In3S4 (Cmmm)

In3S4 was derived from Sc3S4 (Cmmm) by replacing Sc by In.

Method
r2SCAN: meta-GGA DFT (VASP), gave the structure
PBEsol: plane-wave DFT (VASP), relaxed for itself
PET-MAD-S 1.6: machine-learned potential, relaxed for itself

Computing times, on virtual CPUs of a shared Intel Xeon server
Method | k-points | One run
r2SCAN (VASP) | 6×6×10 | not given
r2SCAN (GPAW) | 6×6×10 | 3.9 min on 8 CPUs
PBEsol (VASP) | 6×6×10 | not given
r2SCAN-L (VASP) | 6×6×10 | not given
SCAN (GPAW) | 6×6×10 | 12 min on 2 CPUs
HSE06 (VASP) | 6×6×8 | not given
N12-SX (VASP) | 6×6×8 | not given
PET-MAD-S 1.6 | n/a | under 1 s on 1 CPU
One run is the wall time to compute the 7-atom cell from scratch, at fixed geometry with those k-points, plus any analysis of its bands, orbitals and charges, which differs between methods. HSE06 (VASP) takes its exact exchange from every second k-point along each axis. N12-SX (VASP) takes its exact exchange from every second k-point along each axis.

The formation energy's elemental references include the S8 molecule. The density of states is a broadened average over interpolated bands, and can be 20% or more from the value at the Fermi level itself.

Structure
The crystal is orthorhombic (Cmmm). Its primitive cell in extended XYZ format, in Å:
7
Lattice="3.9012 -5.331 0 3.9012 5.331 0 0 0 3.8292" pbc="T T T"
S 1.811 0 1.915
S 5.992 0 1.915
S 3.901 -2.684 0
S 3.901 2.684 0
In 0 0 0
In 1.951 2.665 1.915
In 1.951 -2.665 1.915

Stability
At 0 K, PBEsol finds no imaginary vibration at the zone centre.

Properties
Property | r2SCAN | PBEsol | PET-MAD-S 1.6
Formation energy (eV/atom) | −0.709 | −0.564 | −0.721
Volume per atom (Å³) | 22.75 | 22.29 | 22.68
Bulk modulus (GPa) | 60 | 58 | 58
Density of states at E_F (states/eV per atom) | 0.13 | 0.13 | n/a
Shear modulus (GPa) | 35 | 34 | 34
Debye temperature from elasticity (K) | 312 | 306 | 305
Highest phonon at Γ (cm⁻¹) | n/a | 282 | 283

It has no band gap in r2SCAN, and the states at the Fermi level are mainly In s and S p. It has none in HSE06 or N12-SX either.